Computed properties of SrLaAu4Sn4 (P4mm)

SrLaAu4Sn4 was derived from SrAu2Sn2 (P4/nmm) by making a 1 + 1 superlattice of Sr and La (001) planes.

The geometry is from r2SCAN (VASP, 450 eV cutoff) under symmetry constraints. Values from PBEsol (GPAW) and the machine-learned potential PET-MAD-S 1.6 follow a separate relaxation.

Computing times, on virtual CPUs of a shared AMD EPYC server
Method | k-points | One run
r2SCAN (VASP) | 7×7×3 | not given
r2SCAN (GPAW) | 7×7×3 | 12 min on 8 CPUs
PBEsol (GPAW) | 7×7×3 | 3 min on 4 CPUs
SCAN (VASP) | 7×7×3 | not given
OFR2 (VASP) | 7×7×3 | not given
PET-MAD-S 1.6 | n/a | under 1 s on 1 CPU
One run is the wall time to compute the 10-atom cell from scratch, at fixed geometry with those k-points, plus any analysis of its bands, orbitals and charges, which differs between methods.

A machine-learned potential finds that this structure, once disturbed, distorts and gains at least 5 meV per atom. The density of states is a broadened average over interpolated bands, and can be 20% or more from the value at the Fermi level itself.

Tetragonal, P4mm (No. 99), with a = 4.685 Å, c = 11.330 Å
La 1b (1/2, 1/2, 0.2332)
Sr 1a (0, 0, 0.7607)
Sn 2c (0, 1/2, 0.4979), 1b (1/2, 1/2, 0.8727), 1a (0, 0, 0.1304)
Au 2c (0, 1/2, 0.0037), 1b (1/2, 1/2, 0.6363), 1a (0, 0, 0.3635)

Formation energy (eV/atom): r2SCAN gives −0.632, PBEsol gives −0.640, PET-MAD-S 1.6 gives −0.605
Volume per atom (Å³): r2SCAN gives 24.87, PBEsol gives 24.23, PET-MAD-S 1.6 gives 24.66
Density of states within 0.4 eV of E_F (states/eV per atom): r2SCAN gives 0.37, PBEsol gives 0.39

It has no band gap in r2SCAN.

At 0 K, PET-MAD-S 1.6 finds a vibration that is very soft or unstable.